Crystal record: ScRu2GeSi (I4mm)

ScRu2GeSi was derived from LaRu2GeSi (I4mm) by replacing La by Sc.

Method
We optimised the atoms and lattice with plane-wave PBEsol in VASP, keeping the symmetry. For comparison we relaxed it with the machine-learned potential SevenNet-0 and r2SCAN (VASP).

Computing times, on virtual CPUs of a shared Intel Xeon server
Method | k-points | One run
PBEsol (VASP) | 9×9×9 | not given
r2SCAN (VASP) | 9×9×9 | not given
MVS (VASP) | 9×9×9 | not given
RPA@r2SCAN (VASP) | n/a | not given
SevenNet-0 | n/a | under 1 s on 1 CPU
PBEsol+DMFT (w2dynamics) | 12×12×12 | 7.5 min on 8 CPUs
One run is the wall time to compute the 5-atom cell from scratch, at fixed geometry with those k-points, plus any analysis of its bands, orbitals and charges, which differs between methods. The RPA's time for a cell covers about twenty starts of its program, on the primitive cell and several k-meshes, which count as one run. DMFT's k-points and times are for primitive cells, which can have fewer atoms, and one run covers its bands and all the iterations of its loop.

The density of states is a broadened average over interpolated bands, and can be 20% or more from the value at the Fermi level itself.

Properties
Formation energy (eV/atom): PBEsol gives −0.667, SevenNet-0 gives −0.733, r2SCAN gives −0.712
Volume per atom (Å³): PBEsol gives 16.01, SevenNet-0 gives 16.68, r2SCAN gives 16.26
Bulk modulus (GPa): SevenNet-0 gives 151
Density of states at E_F (states/eV per atom): PBEsol gives 0.59, r2SCAN gives 0.51

It has no band gap in PBEsol, and the states at the Fermi level are mainly Ru d and Sc d. Dynamical mean-field theory (PBEsol+DMFT in w2dynamics; U = 4.7 eV and J = 0.62 eV on Ru d) describes the paramagnet at 600 K. Such results depend on U and J. The paramagnet is a Fermi liquid. It has a mass enhancement of 1.1 and no large unscreened d moment.

Stability
At 0 K, SevenNet-0 finds no imaginary vibration in a supercell of 40 atoms. The RPA's numerical error is about 5 meV per atom in a crystal with a clear gap and 15 in one without, or at times three times that, so it doesn't resolve smaller differences. In RPA@r2SCAN (VASP), at the PBEsol geometry and so with some strain energy, this crystal's formation energy from the elements is −0.616 eV/atom.

Structure
The crystal is tetragonal (I4mm). Its primitive cell in fractional coordinates:
a, b, c = 4.119, 4.119, 5.545 Å; α, β, γ = 111.8°, 68.2°, 90°
Si 0.6311 0.3689 0.7378
Ge 0.3767 0.6233 0.2466
Ru 0.7442 0.7558 0.5116
Ru 0.2442 0.2558 0.5116
Sc 0.0019 0.9981 0.9963